Relaxed structures: Ti4PtSi3

In Ti4PtSi3, every Ti atom was replaced by Zr or Hf. Each began in the structure of Ti4PtSi3, and the atoms and the lattice relaxed within its symmetry.

Hf4PtSi3 (Pm), held on the lattice of Ti4PtSi3, relaxed in PBE (VASP):
{"group": "Pm", "cell": {"a": 5.081, "b": 3.696, "c": 6.687, "beta": 90.19}, "sites": [["Hf", "1a", 0.6215, 0, 0.6807], ["Hf", "1a", 0.8767, 0, 0.1685], ["Hf", "1b", 0.1223, 0.5, 0.8282], ["Hf", "1b", 0.3776, 0.5, 0.3216], ["Pt", "1b", 0.8615, 0.5, 0.4577], ["Si", "1a", 0.1445, 0, 0.5441], ["Si", "1a", 0.3624, 0, 0.0418], ["Si", "1b", 0.6335, 0.5, 0.9574]]}
